Relaxed structures: RbGeBrI2

A uniaxial stress strained RbGeBrI2 along [001]. Positive strain is tensile. Indices refer to the conventional cell of the ordered crystal (Cm). The atoms and the rest of the lattice relaxed, so that the only stress is the imposed one.

RbGeBrI2 (Cm), +1.2% uniaxial strain along [001], relaxed in PBEsol (GPAW) (doubtful):
{"group": "Cm", "cell": {"a": 8.464, "b": 8.262, "c": 5.61, "beta": 93.83}, "sites": [["Br", "2a", 0.4902, 0, 0.0046], ["Ge", "2a", 0.0262, 0.5, 0.4537], ["I", "4b", 0.2492, 0.2503, 0.5031], ["Rb", "2a", 0.0471, 0, 0.9735]]}

RbGeBrI2 (Cm), +2.4% uniaxial strain along [001], relaxed in PBEsol (GPAW) (doubtful):
{"group": "Cm", "cell": {"a": 8.47, "b": 8.246, "c": 5.677, "beta": 94.4}, "sites": [["Br", "2a", 0.4902, 0, 0.0073], ["Ge", "2a", 0.0255, 0.5, 0.4514], ["I", "4b", 0.248, 0.2498, 0.5047], ["Rb", "2a", 0.0503, 0, 0.9698]]}

RbGeBrI2 (Cm), +3.6% uniaxial strain along [001], relaxed in PBEsol (GPAW):
{"group": "Cm", "cell": {"a": 8.487, "b": 8.231, "c": 5.743, "beta": 95.16}, "sites": [["Br", "2a", 0.4893, 0, 0.0107], ["Ge", "2a", 0.025, 0.5, 0.4498], ["I", "4b", 0.2468, 0.2494, 0.5063], ["Rb", "2a", 0.0542, 0, 0.965]]}

RbGeBrI2 (Cm), +3.6% uniaxial strain along [001], other dimensions held, relaxed in PBEsol (GPAW):
{"group": "Cm", "cell": {"a": 8.462, "b": 8.279, "c": 5.743, "beta": 93.43}, "sites": [["Br", "2a", 0.4924, 0, 0.0105], ["Ge", "2a", 0.0238, 0.5, 0.449], ["I", "4b", 0.2461, 0.2499, 0.5031], ["Rb", "2a", 0.0537, 0, 0.9724]]}
